Relaxed structures: NiAl3

Films of NiAl3 with (11-20) faces were cut to different thicknesses. Each has the bulk's composition, and bare surfaces. The in-plane lattice was held at the bulk's, and all atoms relaxed.

The (11-20) surface of NiAl3 (R-3m), 4.2 Å film, relaxed in PBEsol (VASP):
12
Lattice="8.4297 -0.0001 0 -0.9408 4.7862 0 0 0 15.8161" pbc="T T F"
Al 4.215 0 6.486
Al 1.615 1.139 6.465
Al 5.874 3.647 6.465
Ni -0.47 2.393 6.693
Ni 0 0 7.908
Al 6.288 1.216 7.908
Al 3.744 2.393 7.908
Al 1.2 3.57 7.908
Ni -0.47 2.393 9.124
Al 4.215 0 9.33
Al 1.615 1.139 9.351
Al 5.874 3.647 9.351

The (11-20) surface of NiAl3 (R-3m), 5.6 Å film, relaxed in PBEsol (VASP):
16
Lattice="8.4297 -0.0001 0 -0.9408 4.7862 0 0 0 17.2241" pbc="T T F"
Al 4.215 0 6.452
Al 1.607 1.152 6.462
Al 5.882 3.634 6.462
Ni -0.47 2.393 6.843
Ni 0 0 7.826
Al 3.744 2.393 7.838
Al 6.288 1.181 7.897
Al 1.201 3.605 7.897
Al 1.671 1.212 9.327
Al 5.818 3.574 9.327
Al 4.215 0 9.387
Ni -0.47 2.393 9.398
Ni 0 0 10.381
Al 6.352 1.241 10.762
Al 3.744 2.393 10.772
Al 1.137 3.545 10.762

The (11-20) surface of NiAl3 (R-3m), 7.0 Å film, relaxed in PBEsol (VASP):
20
Lattice="8.4297 -0.0001 0 -0.9408 4.7862 0 0 0 18.6322" pbc="T T F"
Al 4.215 0 6.504
Al 1.596 1.155 6.478
Al 5.893 3.631 6.478
Ni -0.47 2.393 6.813
Al 3.744 2.393 7.837
Ni 0 0 7.884
Al 6.288 1.203 7.881
Al 1.201 3.583 7.881
Al 4.215 0 9.316
Al 1.621 1.183 9.316
Ni -0.47 2.393 9.316
Al 5.868 3.603 9.316
Ni 0 0 10.749
Al 6.288 1.203 10.752
Al 3.744 2.393 10.795
Al 1.201 3.583 10.752
Ni -0.47 2.393 11.819
Al 4.215 0 12.128
Al 1.596 1.155 12.154
Al 5.893 3.631 12.154

The (11-20) surface of NiAl3 (R-3m), 8.4 Å film, relaxed in PBEsol (VASP):
24
Lattice="8.4297 -0.0001 0 -0.9408 4.7862 0 0 0 20.0402" pbc="T T F"
Al 4.215 0 6.535
Al 1.567 1.175 6.486
Al 5.922 3.611 6.486
Ni -0.47 2.393 6.866
Al 3.744 2.393 7.805
Ni 0 0 7.935
Al 6.294 1.181 7.9
Al 1.195 3.605 7.9
Al 4.215 0 9.339
Al 1.636 1.205 9.302
Al 5.852 3.582 9.302
Ni -0.47 2.393 9.399
Ni 0 0 10.641
Al 6.323 1.188 10.739
Al 3.744 2.393 10.701
Al 1.166 3.598 10.739
Al 1.665 1.212 12.14
Ni -0.47 2.393 12.106
Al 5.824 3.574 12.14
Al 4.215 0 12.235
Ni 0 0 13.174
Al 3.744 2.393 13.505
Al 6.393 1.218 13.554
Al 1.096 3.568 13.554
